Computed properties of PdCo4 (C2/m)

This crystal was modelled from RuCo4 (C2/m; itself made from Co by substitution) by replacing Ru by Pd.

How was it computed?
The DFT code relaxed the cell in PBEsol, with the DFT code's soft PAW datasets, plane waves to 420 eV, Gaussian smearing of 0.1 eV. That geometry also served for r2SCAN. A copy was also relaxed with the machine-learned potential MACE-MPA-0.

Computing times, on virtual CPUs of a shared Intel Xeon (Granite Rapids) server
Method | k-points | One run
PBEsol | 16×16×16 | 1.7 min on 16 CPUs
r2SCAN | 16×16×16 | 3.4 min on 8 CPUs
MACE-MPA-0 | n/a | under 1 s on 1 CPU
One run is the wall time to compute the 5-atom cell from scratch, at fixed geometry with those k-points, plus any analysis of its bands, orbitals and charges, which differs between methods.

The density of states is a broadened average over interpolated bands, and can be 20% or more from the value at the Fermi level itself. The spins were started parallel, and another order may lie lower.

Where are the atoms?
The crystal is monoclinic, C2/m (No. 12), with a = 8.368 Å, b = 2.544 Å, c = 6.193 Å, β = 120.4°. Its sites are Co 4i (0.105, 0, 0.415), 4i (0.310, 0, 0.214); Pd 2b (0, 1/2, 0).

What is known of its stability?
At 0 K, MACE-MPA-0 finds no imaginary vibration in a supercell of 80 atoms. In PBEsol it is unstable against its elements.

What does the calculation predict?
Property | PBEsol | MACE-MPA-0 | r2SCAN
Formation energy (eV/atom) | 0.070 | 0.062 | n/a
Spin moment per atom (μB) | 1.41 | n/a | 1.55
Volume per atom (Å³) | 11.37 | 11.96 | n/a
Bulk modulus (GPa) | n/a | 184 | n/a
Density of states within 0.4 eV of E_F (states/eV per atom) | 1.05 | n/a | 0.84

It has no band gap in PBEsol, and the states at the Fermi level are mainly Co d.